Relaxed structures: Li2AuGa

In Li2AuGa, one Ga atom in 8 was replaced by Al, Si or Ge. All runs used one cell of 32 atoms, in which the atoms and the lattice relaxed.

Li2AuGa (F-43m), relaxed in r2SCAN (VASP):
{"group": "F-43m", "cell": {"a": 6.163}, "sites": [["Au", "4d", 0.25, 0.25, 0.75], ["Ga", "4a", 0, 0, 0], ["Li", "4b", 0, 0, 0.5], ["Li", "4c", 0.25, 0.25, 0.25]]}

Al substituting for Ga in Li2AuGa (F-43m), 1 in 8, relaxed in r2SCAN (VASP):
{"group": "F-43m", "cell": {"a": 12.325}, "sites": [["Al", "4a", 0, 0, 0], ["Au", "16e", 0.1232, 0.1232, 0.1232], ["Au", "16e", 0.125, 0.125, 0.625], ["Ga", "4b", 0, 0, 0.5], ["Ga", "24g", 0.0008, 0.25, 0.25], ["Li", "4c", 0.25, 0.25, 0.25], ["Li", "4d", 0.25, 0.25, 0.75], ["Li", "16e", 0.1245, 0.1245, 0.3755], ["Li", "16e", 0.127, 0.127, 0.873], ["Li", "24f", 0, 0, 0.25]]}

Al substituting for Ga in Li2AuGa (F-43m), 1 in 8, relaxed in PBEsol (GPAW):
{"group": "F-43m", "cell": {"a": 12.344}, "sites": [["Al", "4a", 0, 0, 0], ["Au", "16e", 0.1233, 0.1233, 0.1233], ["Au", "16e", 0.1251, 0.1251, 0.6251], ["Ga", "4b", 0, 0, 0.5], ["Ga", "24g", 0.0008, 0.25, 0.25], ["Li", "4c", 0.25, 0.25, 0.25], ["Li", "4d", 0.25, 0.25, 0.75], ["Li", "16e", 0.1246, 0.1246, 0.3754], ["Li", "16e", 0.127, 0.127, 0.873], ["Li", "24f", 0, 0, 0.2503]]}

Si substituting for Ga in Li2AuGa (F-43m), 1 in 8, relaxed in r2SCAN (VASP):
{"group": "F-43m", "cell": {"a": 12.287}, "sites": [["Au", "16e", 0.1215, 0.1215, 0.1215], ["Au", "16e", 0.1252, 0.1252, 0.6252], ["Ga", "4b", 0, 0, 0.5], ["Ga", "24g", 0.0007, 0.25, 0.25], ["Li", "4c", 0.25, 0.25, 0.25], ["Li", "4d", 0.25, 0.25, 0.75], ["Li", "16e", 0.124, 0.124, 0.876], ["Li", "16e", 0.1262, 0.1262, 0.3738], ["Li", "24f", 0, 0, 0.2505], ["Si", "4a", 0, 0, 0]]}

Si substituting for Ga in Li2AuGa (F-43m), 1 in 8, relaxed in PBEsol (GPAW):
{"group": "F-43m", "cell": {"a": 12.311}, "sites": [["Au", "16e", 0.1216, 0.1216, 0.1216], ["Au", "16e", 0.1252, 0.1252, 0.6252], ["Ga", "4b", 0, 0, 0.5], ["Ga", "24g", 0.0009, 0.25, 0.25], ["Li", "4c", 0.25, 0.25, 0.25], ["Li", "4d", 0.25, 0.25, 0.75], ["Li", "16e", 0.1238, 0.1238, 0.8762], ["Li", "16e", 0.1254, 0.1254, 0.3746], ["Li", "24f", 0, 0, 0.2502], ["Si", "4a", 0, 0, 0]]}

Ge substituting for Ga in Li2AuGa (F-43m), 1 in 8, relaxed in r2SCAN (VASP):
{"group": "F-43m", "cell": {"a": 12.32}, "sites": [["Au", "16e", 0.1252, 0.1252, 0.6252], ["Au", "16e", 0.1254, 0.1254, 0.1254], ["Ga", "4b", 0, 0, 0.5], ["Ga", "24g", 0.0001, 0.25, 0.25], ["Ge", "4a", 0, 0, 0], ["Li", "4c", 0.25, 0.25, 0.25], ["Li", "4d", 0.25, 0.25, 0.75], ["Li", "16e", 0.1245, 0.1245, 0.8755], ["Li", "16e", 0.1263, 0.1263, 0.3737], ["Li", "24f", 0, 0, 0.2493]]}

Ge substituting for Ga in Li2AuGa (F-43m), 1 in 8, relaxed in PBEsol (GPAW):
{"group": "F-43m", "cell": {"a": 12.344}, "sites": [["Au", "16e", 0.125, 0.125, 0.125], ["Au", "16e", 0.1252, 0.1252, 0.6252], ["Ga", "4b", 0, 0, 0.5], ["Ga", "24g", 0.0002, 0.25, 0.25], ["Ge", "4a", 0, 0, 0], ["Li", "4c", 0.25, 0.25, 0.25], ["Li", "4d", 0.25, 0.25, 0.75], ["Li", "16e", 0.1244, 0.1244, 0.8756], ["Li", "16e", 0.1257, 0.1257, 0.3743], ["Li", "24f", 0, 0, 0.2497]]}
